Computed properties of Ag2La2Si3O10 (I4/mmm)

Ag2La2Si3O10 was derived from Na2La2Ti3O10 (I4/mmm) by replacing Ti by Si, then replacing Na by Ag.

Method
r2SCAN: meta-GGA DFT (our DFT code), gave the structure
PBE0: hybrid DFT (our DFT code), at the r2SCAN geometry
PBEsol: plane-wave DFT (our DFT code), relaxed for itself

Computing times, on virtual CPUs of a shared Intel Xeon (Granite Rapids) server
Method | k-points | One run
r2SCAN (our DFT code) | 6×6×6 | 2.3 min on 1 CPU
r2SCAN (VASP) | 6×6×6 | not given
PBEsol (our DFT code) | 6×6×6 | 82 s on 1 CPU
PBE0 (our DFT code) | 3×3×3 | 4.1 min on 1 CPU
One run is the wall time to compute the 17-atom cell from scratch, at fixed geometry with those k-points, plus any analysis of its bands, orbitals and charges, which differs between methods.

The PBE0 k-mesh misses a band edge, which was reached by a step of 0.13 eV along the r2SCAN bands. In r2SCAN, the valence edge lies off the points of symmetry and was only roughly located, which at times puts the hole mass 10% or more off.

Structure
data_Ag2La2Si3O10
_symmetry_space_group_name_H-M 'I4/mmm'
_symmetry_Int_Tables_number 139
_cell_length_a 3.514
_cell_length_b 3.514
_cell_length_c 30.459
_cell_angle_alpha 90
_cell_angle_beta 90
_cell_angle_gamma 90
loop_
_atom_site_label
_atom_site_fract_x
_atom_site_fract_y
_atom_site_fract_z
O1 0 0.5 0.1309
O2 0 0 0.2001
O3 0 0.5 0
O4 0 0 0.0587
Ag1 0 0 0.2796
Si1 0 0 0.1471
Si2 0 0 0
La1 0 0 0.4294

Ag has 5 O at 2.42 to 2.56 Å.

Properties
Band gap (eV): r2SCAN gives 1.39, PBE0 gives 3.28, PBEsol gives 0.98
Formation energy (eV/atom): r2SCAN gives −2.587, PBEsol gives −2.443
Volume per atom (Å³): r2SCAN gives 11.06, PBEsol gives 10.94
Harmonic-mean electron mass (m_e): r2SCAN gives 0.678, PBEsol gives 0.616
Harmonic-mean hole mass (m_e): r2SCAN gives 1.96, PBEsol gives 1.89
Highest TO phonon at Γ (cm⁻¹): PBEsol gives 985

In r2SCAN the gap is indirect; the valence edge is mainly Ag d and O p. mBJ in the program VASP has no result, as it failed a test of convergence.

Stability
At 0 K, PBEsol finds it unstable against strain.